Relaxed structures: CdSnP2

In CdSnP2, one P atom in 16 was replaced by As, Se or Te. All runs used one cell of 32 atoms, in which the atoms and the lattice relaxed.

CdSnP2 (I-42d), relaxed in LC-ωPBE (our DFT code):
{"group": "I-42d", "cell": {"a": 5.829, "c": 11.417}, "sites": [["Cd", "4a", 0, 0, 0], ["P", "8d", 0.2397, 0.75, 0.625], ["Sn", "4b", 0, 0, 0.5]]}

As substituting for P in CdSnP2 (I-42d), 1 in 16, relaxed in r2SCAN (our DFT code):
32
Lattice="5.9535 -5.9462 -0.0027 -5.9535 -5.9462 0.0027 -5.9482 0 -11.6078" pbc="T T T"
Sn -8.915 -2.977 -11.602
Cd -5.947 -0.015 -11.6
P -4.403 -7.42 -10.174
P -7.463 -4.466 -10.169
P -1.544 -4.471 -10.174
P -4.404 -1.501 -10.165
Cd -6.003 -8.868 -8.772
Sn -8.906 -5.958 -8.729
Sn -2.975 -5.946 -8.702
Cd -5.946 -2.975 -8.707
As -4.462 -10.393 -7.255
P -7.443 -7.387 -7.251
P -1.48 -7.387 -7.259
P -4.462 -4.507 -7.255
Sn -0.018 -5.958 -5.78
Sn -5.949 -5.946 -5.807
Cd -2.978 -2.975 -5.802
Cd -2.921 -8.868 -5.737
P -1.426 -10.418 -4.338
P -4.521 -7.42 -4.335
P 1.434 -7.448 -4.347
P -1.461 -4.466 -4.34
Sn 0.01 -8.934 -2.886
Cd 2.977 -5.961 -2.912
Cd -2.983 -5.946 -2.877
Sn -0.009 -2.977 -2.907
P -1.488 -7.492 -1.451
P 1.488 -4.418 -1.477
P -1.488 -1.538 -1.451
P -4.464 -4.418 -1.424
Cd 0.008 -5.946 -0.024
Sn 2.968 -2.988 -0.018

As substituting for P in CdSnP2 (I-42d), 1 in 16, relaxed in PBEsol (our DFT code):
32
Lattice="5.9101 -5.902 -0.0025 -5.9101 -5.902 0.0025 -5.9051 0 -11.5679" pbc="T T T"
Sn -8.849 -2.956 -11.561
Cd -5.903 -0.016 -11.56
P -4.391 -7.364 -10.14
P -7.387 -4.434 -10.134
P -1.512 -4.44 -10.141
P -4.394 -1.491 -10.129
Cd -5.965 -8.798 -8.747
Sn -8.843 -5.913 -8.698
Sn -2.953 -5.902 -8.671
Cd -5.902 -2.953 -8.678
As -4.429 -10.287 -7.23
P -7.392 -7.353 -7.225
P -1.467 -7.353 -7.234
P -4.429 -4.452 -7.23
Sn -5.906 -5.902 -5.788
Sn -0.016 -5.913 -5.761
Cd -2.956 -2.953 -5.781
Cd -2.894 -8.798 -5.712
P -1.437 -10.342 -4.321
P -4.468 -7.364 -4.319
P 1.445 -7.393 -4.333
P -1.472 -4.434 -4.325
Sn 0.011 -8.869 -2.875
Cd -2.962 -5.902 -2.867
Cd 2.955 -5.918 -2.901
Sn -0.01 -2.956 -2.898
P 1.477 -4.408 -1.474
P -1.477 -7.415 -1.446
P -4.431 -4.408 -1.418
P -1.477 -1.505 -1.446
Cd 0.008 -5.902 -0.025
Sn 2.945 -2.966 -0.019

As substituting for P in CdSnP2 (I-42d), 1 in 16, relaxed in r2SCAN+SOC (our DFT code):
32
Lattice="5.951 -5.9437 -0.0027 -5.951 -5.9437 0.0027 -5.9457 0 -11.6047" pbc="T T T"
Sn -8.911 -2.975 -11.599
Cd -5.944 -0.015 -11.597
P -4.401 -7.417 -10.172
P -7.459 -4.464 -10.166
P -1.543 -4.469 -10.171
P -4.403 -1.501 -10.162
Cd -6 -8.864 -8.77
Sn -8.902 -5.955 -8.726
Sn -2.974 -5.944 -8.7
Cd -5.943 -2.973 -8.705
As -4.46 -10.388 -7.253
P -1.48 -7.384 -7.257
P -4.46 -4.505 -7.253
P -7.44 -7.384 -7.248
Sn -0.018 -5.955 -5.779
Sn -5.946 -5.944 -5.806
Cd -2.977 -2.973 -5.801
Cd -2.92 -8.864 -5.735
P -1.426 -10.413 -4.337
P -4.519 -7.417 -4.333
P 1.434 -7.445 -4.346
P -1.46 -4.464 -4.339
Sn 0.01 -8.93 -2.885
Cd 2.975 -5.958 -2.911
Cd -2.982 -5.943 -2.876
Sn -0.009 -2.975 -2.907
P -1.487 -7.489 -1.45
P 1.488 -4.417 -1.477
P -1.487 -1.537 -1.45
P -4.462 -4.417 -1.424
Cd 0.008 -5.943 -0.024
Sn 2.966 -2.987 -0.018

As substituting for P in CdSnP2 (I-42d), 1 in 16, relaxed in HSE06 (our DFT code):
32
Lattice="5.9497 -5.9426 -0.0029 -5.9497 -5.9426 0.0029 -5.9439 0 -11.6109" pbc="T T T"
Sn -8.909 -2.974 -11.605
Cd -5.943 -0.013 -11.603
P -4.393 -7.416 -10.177
P -7.465 -4.462 -10.172
P -1.55 -4.468 -10.176
P -4.394 -1.501 -10.168
Cd -5.996 -8.864 -8.772
Sn -8.897 -5.956 -8.733
Sn -2.973 -5.943 -8.705
Cd -5.941 -2.972 -8.709
As -4.459 -10.397 -7.256
P -7.437 -7.375 -7.253
P -1.48 -7.375 -7.26
P -4.459 -4.512 -7.256
Sn -0.02 -5.956 -5.78
Sn -5.944 -5.943 -5.808
Cd -2.976 -2.972 -5.804
Cd -2.921 -8.864 -5.741
P -1.418 -10.41 -4.34
P -4.525 -7.416 -4.336
P 1.426 -7.443 -4.348
P -1.452 -4.462 -4.341
Sn 0.01 -8.928 -2.887
Cd 2.975 -5.956 -2.913
Cd -2.982 -5.942 -2.878
Sn -0.008 -2.974 -2.908
P -1.487 -7.495 -1.451
P 1.488 -4.408 -1.477
P -1.487 -1.544 -1.451
P -4.461 -4.408 -1.425
Cd 0.008 -5.942 -0.024
Sn 2.966 -2.986 -0.018

As substituting for P in CdSnP2 (I-42d), 1 in 16, relaxed in LC-ωPBE (our DFT code):
32
Lattice="5.8442 -5.838 -0.0025 -5.8442 -5.838 0.0025 -5.8394 0 -11.4371" pbc="T T T"
Sn -8.753 -2.921 -11.431
Cd -5.84 -0.012 -11.429
P -4.309 -7.285 -10.023
P -7.342 -4.383 -10.019
P -1.53 -4.388 -10.022
P -4.311 -1.474 -10.015
Cd -5.886 -8.712 -8.637
Sn -8.741 -5.852 -8.602
Sn -2.921 -5.838 -8.574
Cd -5.837 -2.92 -8.577
P -1.456 -7.238 -7.151
As -4.38 -10.226 -7.148
P -7.305 -7.238 -7.145
P -4.38 -4.44 -7.148
Cd -2.874 -8.712 -5.659
Sn -0.019 -5.852 -5.694
Sn -5.84 -5.838 -5.721
Cd -2.923 -2.92 -5.719
P -1.386 -10.226 -4.276
P -4.451 -7.285 -4.272
P 1.395 -7.312 -4.283
P -1.418 -4.383 -4.276
Cd 2.923 -5.85 -2.869
Sn -0.007 -2.921 -2.865
Sn 0.01 -8.77 -2.844
Cd -2.928 -5.837 -2.836
P 1.461 -4.323 -1.454
P -1.46 -7.37 -1.429
P -4.382 -4.323 -1.405
P -1.46 -1.523 -1.429
Cd 0.007 -5.837 -0.023
Sn 2.914 -2.932 -0.017

As substituting for P in CdSnP2 (I-42d), 1 in 16, relaxed in optB88-vdW (CP2K):
32
Lattice="6.0445 -6.0347 -0.0026 -6.0445 -6.0347 0.0026 -6.0394 0 -11.7914" pbc="T T T"
Sn -9.05 -3.023 -11.784
Cd -6.037 -0.017 -11.785
P -4.477 -7.531 -10.336
P -7.568 -4.536 -10.331
P -1.56 -4.541 -10.338
P -4.479 -1.524 -10.325
Cd -6.104 -8.995 -8.917
Sn -9.046 -6.043 -8.864
Sn -3.021 -6.035 -8.838
Cd -6.037 -3.02 -8.848
As -4.53 -10.525 -7.369
P -7.561 -7.505 -7.365
P -1.5 -7.505 -7.373
P -4.53 -4.565 -7.369
Sn -6.04 -6.035 -5.9
Sn -0.014 -6.043 -5.875
Cd -3.023 -3.02 -5.891
Cd -2.957 -8.995 -5.822
P -1.456 -10.575 -4.404
P 1.463 -7.559 -4.416
P -4.583 -7.531 -4.403
P -1.493 -4.536 -4.408
Cd 3.021 -6.052 -2.957
Sn -0.011 -3.023 -2.954
Sn 0.011 -9.068 -2.931
Cd -3.032 -6.035 -2.921
P -1.51 -7.596 -1.474
P 1.511 -4.493 -1.502
P -1.51 -1.553 -1.474
P -4.532 -4.493 -1.445
Cd 0.011 -6.035 -0.026
Sn 3.012 -3.033 -0.019

Se substituting for P in CdSnP2 (I-42d), 1 in 16, relaxed in r2SCAN (our DFT code):
32
Lattice="5.972 -5.9258 -0.0551 -5.972 -5.9258 0.0551 -5.8638 0 -11.66" pbc="T T T"
Cd 0.114 -5.943 -11.666
P -7.25 -4.401 -10.287
P -4.296 -7.423 -10.239
P -1.439 -4.473 -10.216
P -4.258 -1.488 -10.224
Cd -5.921 -8.798 -8.809
Sn -8.691 -5.904 -8.841
Sn -2.914 -5.921 -8.748
Cd -5.827 -2.901 -8.727
Se -4.411 -10.499 -7.281
P -1.443 -7.387 -7.312
P -4.411 -4.502 -7.281
P -7.38 -7.387 -7.249
Cd -2.902 -8.798 -5.752
Sn -5.909 -5.921 -5.813
Cd -2.996 -2.901 -5.834
Sn -0.132 -5.904 -5.721
P -1.411 -10.398 -4.4
P 1.407 -7.414 -4.392
P -4.527 -7.423 -4.323
P -1.573 -4.401 -4.275
Cd 3.007 -5.943 -3.006
Sn 0.015 -8.922 -2.913
Sn -0.015 -2.964 -2.906
Cd -3.03 -5.949 -2.817
P -1.479 -7.489 -1.451
P 1.535 -4.417 -1.541
P -1.479 -1.5 -1.451
P -4.494 -4.417 -1.361
Cd 0.071 -5.949 -0.085
Sn -2.944 -2.964 0.005
Sn 2.998 -2.996 -0.044

Se substituting for P in CdSnP2 (I-42d), 1 in 16, relaxed in PBEsol (our DFT code):
32
Lattice="5.9271 -5.8943 -0.045 -5.9271 -5.8943 0.045 -5.839 0 -11.6097" pbc="T T T"
Cd -5.837 -0.022 -11.57
P -4.303 -7.373 -10.196
P -7.212 -4.382 -10.228
P -1.419 -4.445 -10.172
P -4.275 -1.483 -10.179
Cd -5.899 -8.739 -8.779
Sn -8.657 -5.887 -8.797
Sn -2.905 -5.884 -8.711
Cd -5.805 -2.894 -8.692
Se -4.39 -10.394 -7.25
P -1.44 -7.365 -7.285
P -4.39 -4.451 -7.25
P -7.34 -7.365 -7.216
Sn -5.876 -5.884 -5.79
Cd -2.976 -2.894 -5.808
Cd -2.881 -8.739 -5.722
Sn -0.123 -5.887 -5.704
P -1.434 -10.339 -4.373
P 1.422 -7.377 -4.367
P -4.478 -7.373 -4.305
P -1.569 -4.382 -4.273
Cd 2.983 -5.916 -2.976
Sn 0.013 -8.877 -2.896
Sn -0.011 -2.954 -2.894
Cd -2.997 -5.916 -2.818
P 1.518 -4.421 -1.524
P -1.471 -7.428 -1.446
P -4.459 -4.421 -1.367
P -1.471 -1.484 -1.446
Cd 0.055 -5.916 -0.073
Sn -2.931 -2.954 0.003
Sn 2.972 -2.982 -0.04

Se substituting for P in CdSnP2 (I-42d), 1 in 16, relaxed in r2SCAN+SOC (our DFT code):
32
Lattice="5.971 -5.9248 -0.0547 -5.971 -5.9248 0.0547 -5.8634 0 -11.6541" pbc="T T T"
Cd -5.858 -0.019 -11.604
P -7.249 -4.4 -10.281
P -4.297 -7.42 -10.235
P -1.439 -4.472 -10.211
P -4.258 -1.489 -10.219
Cd -5.921 -8.794 -8.807
Sn -8.69 -5.903 -8.835
Sn -2.914 -5.92 -8.744
Cd -5.828 -2.9 -8.723
Se -4.411 -10.494 -7.277
P -1.444 -7.386 -7.309
P -4.411 -4.499 -7.277
P -7.378 -7.386 -7.245
Sn -5.908 -5.92 -5.81
Cd -2.994 -2.9 -5.831
Cd -2.901 -8.794 -5.747
Sn -0.132 -5.903 -5.719
P -1.412 -10.397 -4.398
P 1.407 -7.413 -4.39
P -4.525 -7.42 -4.319
P -1.573 -4.4 -4.273
Cd 3.007 -5.943 -3.005
Sn 0.016 -8.921 -2.911
Sn -0.015 -2.965 -2.905
Cd -3.028 -5.948 -2.815
P 1.535 -4.418 -1.541
P -1.479 -7.489 -1.45
P -4.494 -4.418 -1.359
P -1.479 -1.501 -1.45
Cd 0.07 -5.948 -0.085
Sn -2.944 -2.965 0.005
Sn 2.996 -2.997 -0.044

Se substituting for P in CdSnP2 (I-42d), 1 in 16, relaxed in HSE06 (our DFT code):
32
Lattice="5.9693 -5.9276 -0.0517 -5.9693 -5.9276 0.0517 -5.8678 0 -11.6614" pbc="T T T"
Cd 0.105 -5.942 -11.668
P -7.275 -4.407 -10.282
P -4.296 -7.42 -10.24
P -1.454 -4.47 -10.216
P -4.264 -1.492 -10.227
Cd -5.924 -8.8 -8.811
Sn -8.7 -5.916 -8.841
Sn -2.919 -5.921 -8.75
Cd -5.837 -2.91 -8.729
Se -4.414 -10.505 -7.282
P -7.379 -7.38 -7.251
P -1.448 -7.38 -7.313
P -4.414 -4.508 -7.282
Cd -2.903 -8.8 -5.752
Sn -5.908 -5.921 -5.814
Cd -2.991 -2.91 -5.834
Sn -0.127 -5.916 -5.723
P -1.404 -10.398 -4.399
P 1.406 -7.419 -4.389
P -4.531 -7.42 -4.324
P -1.552 -4.407 -4.282
Cd 3.007 -5.942 -2.999
Sn 0.016 -8.923 -2.912
Sn -0.011 -2.964 -2.907
Cd -3.023 -5.946 -2.821
P -1.48 -7.498 -1.451
P 1.532 -4.41 -1.536
P -1.48 -1.513 -1.451
P -4.492 -4.41 -1.366
Cd 0.064 -5.946 -0.081
Sn -2.948 -2.964 0.005
Sn 2.995 -2.995 -0.042

Se substituting for P in CdSnP2 (I-42d), 1 in 16, relaxed in optB88-vdW (CP2K):
32
Lattice="6.0604 -6.0336 -0.0436 -6.0604 -6.0336 0.0436 -5.9747 0 -11.8486" pbc="T T T"
Cd -5.969 -0.021 -11.809
P -4.395 -7.543 -10.407
P -7.405 -4.486 -10.436
P -1.467 -4.549 -10.381
P -4.37 -1.525 -10.391
Cd -6.035 -8.945 -8.961
Sn -8.865 -6.037 -8.978
Sn -2.972 -6.025 -8.892
Cd -5.94 -2.972 -8.874
Se -4.492 -10.642 -7.4
P -7.508 -7.527 -7.362
P -1.476 -7.527 -7.437
P -4.492 -4.572 -7.4
Sn -6.011 -6.025 -5.908
Cd -3.043 -2.972 -5.926
Cd -2.949 -8.945 -5.839
Sn -0.118 -6.037 -5.821
P -1.456 -10.583 -4.462
P 1.447 -7.559 -4.452
P -4.589 -7.543 -4.393
P -1.578 -4.486 -4.364
Sn 0.012 -9.087 -2.953
Cd 3.046 -6.055 -3.035
Sn -0.011 -3.018 -2.953
Cd -3.059 -6.048 -2.878
P 1.547 -4.51 -1.554
P -1.504 -7.614 -1.476
P -1.504 -1.526 -1.476
P -4.556 -4.51 -1.398
Cd 0.051 -6.048 -0.073
Sn 3.039 -3.053 -0.042
Sn -2.998 -3.018 0.001

Te substituting for P in CdSnP2 (I-42d), 1 in 16, relaxed in r2SCAN (our DFT code):
32
Lattice="5.9926 -5.9821 -0.0212 -5.9926 -5.9821 0.0212 -5.951 0 -11.7175" pbc="T T T"
Cd -5.961 -0.026 -11.691
P -4.384 -7.442 -10.312
P -7.403 -4.458 -10.317
P -1.532 -4.507 -10.294
P -4.401 -1.551 -10.298
Cd -6.109 -8.786 -8.991
Sn -8.795 -6.078 -8.952
Sn -2.981 -5.967 -8.789
Cd -5.931 -2.988 -8.776
P -1.475 -7.444 -7.356
Te -4.468 -10.463 -7.321
P -7.462 -7.444 -7.286
P -4.468 -4.531 -7.321
Sn -5.956 -5.967 -5.853
Cd -3.006 -2.988 -5.866
Cd -2.828 -8.786 -5.65
Sn -0.142 -6.078 -5.69
P -1.412 -10.489 -4.369
P 1.457 -7.533 -4.364
P -4.553 -7.442 -4.33
P -1.534 -4.458 -4.324
Cd 3.017 -6.008 -2.972
Sn 0.031 -9.02 -2.881
Sn -0.01 -2.988 -2.924
Cd -3.014 -5.979 -2.841
P -1.493 -7.559 -1.462
P 1.511 -4.47 -1.547
P -1.493 -1.538 -1.462
P -4.497 -4.47 -1.377
Cd 0.029 -5.979 -0.083
Sn 2.976 -3.037 -0.064
Sn -2.976 -2.988 0

Te substituting for P in CdSnP2 (I-42d), 1 in 16, relaxed in PBEsol (our DFT code):
32
Lattice="5.9476 -5.9377 -0.0184 -5.9476 -5.9377 0.0184 -5.9115 0 -11.667" pbc="T T T"
Cd -5.923 -0.024 -11.648
P -4.374 -7.384 -10.266
P -1.503 -4.473 -10.253
P -7.337 -4.427 -10.266
P -4.4 -1.536 -10.254
Cd -6.067 -8.723 -8.95
Sn -8.737 -6.04 -8.912
Sn -2.959 -5.92 -8.75
Cd -5.89 -2.968 -8.738
Te -4.438 -10.365 -7.29
P -7.412 -7.411 -7.254
P -1.464 -7.411 -7.326
P -4.438 -4.475 -7.29
Sn -5.917 -5.92 -5.829
Cd -2.986 -2.968 -5.841
Sn -0.14 -6.04 -5.668
Cd -2.809 -8.723 -5.629
P -1.426 -10.41 -4.345
P 1.471 -7.474 -4.343
P -4.502 -7.384 -4.313
P -1.539 -4.427 -4.313
Sn 0.028 -8.948 -2.869
Cd 2.994 -5.961 -2.949
Sn -0.007 -2.969 -2.911
Cd -2.989 -5.935 -2.838
P -1.482 -7.475 -1.456
P 1.497 -4.458 -1.531
P -1.482 -1.51 -1.456
P -4.462 -4.458 -1.381
Cd 0.025 -5.935 -0.074
Sn 2.955 -3.01 -0.062
Sn -2.958 -2.969 -0.001

Te substituting for P in CdSnP2 (I-42d), 1 in 16, relaxed in r2SCAN+SOC (our DFT code):
32
Lattice="5.9904 -5.9797 -0.0211 -5.9904 -5.9797 0.0211 -5.9491 0 -11.7151" pbc="T T T"
Cd -5.958 -0.026 -11.691
P -4.382 -7.439 -10.308
P -7.401 -4.458 -10.315
P -1.53 -4.506 -10.292
P -4.399 -1.549 -10.296
Cd -6.108 -8.781 -8.991
Sn -8.79 -6.077 -8.95
Sn -2.979 -5.965 -8.787
Cd -5.928 -2.987 -8.775
P -1.474 -7.443 -7.355
Te -4.467 -10.46 -7.319
P -7.46 -7.443 -7.284
P -4.467 -4.529 -7.319
Sn -5.955 -5.965 -5.852
Cd -3.006 -2.987 -5.863
Sn -0.144 -6.077 -5.689
Cd -2.826 -8.781 -5.648
P -1.413 -10.485 -4.368
P 1.456 -7.528 -4.364
P -4.552 -7.439 -4.33
P -1.533 -4.458 -4.324
Cd 3.015 -6.005 -2.969
Sn 0.029 -9.015 -2.881
Sn -0.01 -2.987 -2.923
Cd -3.014 -5.977 -2.841
P -1.492 -7.555 -1.462
P 1.51 -4.467 -1.544
P -1.492 -1.536 -1.462
P -4.495 -4.467 -1.379
Cd 0.029 -5.977 -0.083
Sn 2.976 -3.035 -0.063
Sn -2.975 -2.987 0

Te substituting for P in CdSnP2 (I-42d), 1 in 16, relaxed in HSE06 (our DFT code):
32
Lattice="5.9903 -5.9794 -0.0246 -5.9903 -5.9794 0.0246 -5.9421 0 -11.7228" pbc="T T T"
Cd 0.039 -5.996 -11.727
P -4.368 -7.443 -10.311
P -7.407 -4.456 -10.318
P -1.53 -4.502 -10.299
P -4.384 -1.544 -10.305
Cd -6.089 -8.791 -8.982
Sn -8.777 -6.083 -8.957
Sn -2.971 -5.964 -8.796
Cd -5.919 -2.986 -8.778
P -1.472 -7.436 -7.359
Te -4.463 -10.499 -7.324
P -7.453 -7.436 -7.288
P -4.463 -4.544 -7.324
Sn -5.954 -5.964 -5.851
Cd -3.007 -2.986 -5.869
Cd -2.836 -8.791 -5.666
Sn -0.149 -6.083 -5.69
P -1.405 -10.481 -4.373
P 1.449 -7.524 -4.367
P -4.558 -7.443 -4.336
P -1.518 -4.456 -4.329
Cd 3.016 -5.996 -2.97
Sn 0.024 -9.008 -2.886
Sn -0.006 -2.985 -2.923
Cd -3.015 -5.974 -2.848
P -1.492 -7.555 -1.462
P 1.513 -4.452 -1.539
P -1.492 -1.543 -1.462
P -4.496 -4.452 -1.386
Cd 0.032 -5.974 -0.076
Sn 2.983 -3.028 -0.063
Sn -2.977 -2.985 -0.001

Te substituting for P in CdSnP2 (I-42d), 1 in 16, relaxed in optB88-vdW (CP2K):
32
Lattice="6.0828 -6.0723 -0.0191 -6.0828 -6.0723 0.0191 -6.0455 0 -11.9143" pbc="T T T"
Cd -6.053 -0.03 -11.892
P -4.461 -7.554 -10.483
P -1.546 -4.577 -10.469
P -7.514 -4.525 -10.487
P -4.481 -1.574 -10.471
Cd -6.205 -8.921 -9.14
Sn -8.938 -6.168 -9.097
Sn -3.027 -6.055 -8.936
Cd -6.023 -3.034 -8.924
P -1.497 -7.564 -7.478
Te -4.539 -10.601 -7.444
P -7.581 -7.564 -7.41
P -4.539 -4.588 -7.444
Sn -6.051 -6.055 -5.953
Cd -3.055 -3.034 -5.964
Sn -0.139 -6.168 -5.791
Cd -2.873 -8.921 -5.748
P -1.449 -10.649 -4.438
P -4.617 -7.554 -4.405
P 1.486 -7.646 -4.437
P -1.563 -4.525 -4.401
Cd 3.058 -6.102 -3.015
Sn -0.009 -3.035 -2.972
Sn 0.027 -9.156 -2.929
Cd -3.06 -6.071 -2.895
P 1.532 -4.546 -1.566
P -1.516 -7.661 -1.487
P -1.516 -1.553 -1.487
P -4.564 -4.546 -1.407
Cd 0.028 -6.071 -0.079
Sn 3.023 -3.084 -0.064
Sn -3.023 -3.035 -0.002
